Relaxed structures: Sc4GeO8

In Sc4GeO8, every Ge atom was replaced by Si or Sn. Each began in the structure of Sc4GeO8, and the atoms and the lattice relaxed within its symmetry.

Sc4SnO8 (C2/m), relaxed in PBEsol:
{"group": "C2/m", "cell": {"a": 11.855, "b": 3.162, "c": 10.309, "beta": 122.29}, "sites": [["O", "4i", 0.0964, 0.5, 0.9676], ["O", "4i", 0.1169, 0, 0.7136], ["O", "4i", 0.1175, 0, 0.2416], ["O", "4i", 0.1453, 0.5, 0.4786], ["Sc", "4i", 0.0288, 0.5, 0.7372], ["Sc", "4i", 0.233, 0, 0.6258], ["Sn", "2a", 0, 0, 0]]}

Sc4SnO8 (C2/m), held on the lattice of Sc4GeO8, relaxed in r2SCAN:
{"group": "C2/m", "cell": {"a": 12.184, "b": 3.094, "c": 9.902, "beta": 123.79}, "sites": [["O", "4i", 0.1024, 0.5, 0.9811], ["O", "4i", 0.1104, 0, 0.2445], ["O", "4i", 0.1213, 0, 0.7178], ["O", "4i", 0.1465, 0.5, 0.4838], ["Sc", "4i", 0.0314, 0.5, 0.7364], ["Sc", "4i", 0.2395, 0, 0.6364], ["Sn", "2a", 0, 0, 0]]}

Sc4SnO8 (C2/m), held on the lattice of Sc4GeO8, relaxed in PBEsol:
{"group": "C2/m", "cell": {"a": 12.127, "b": 3.085, "c": 9.883, "beta": 123.64}, "sites": [["O", "4i", 0.1036, 0.5, 0.9806], ["O", "4i", 0.1106, 0, 0.2458], ["O", "4i", 0.1215, 0, 0.7179], ["O", "4i", 0.1466, 0.5, 0.4838], ["Sc", "4i", 0.031, 0.5, 0.7358], ["Sc", "4i", 0.2395, 0, 0.6359], ["Sn", "2a", 0, 0, 0]]}
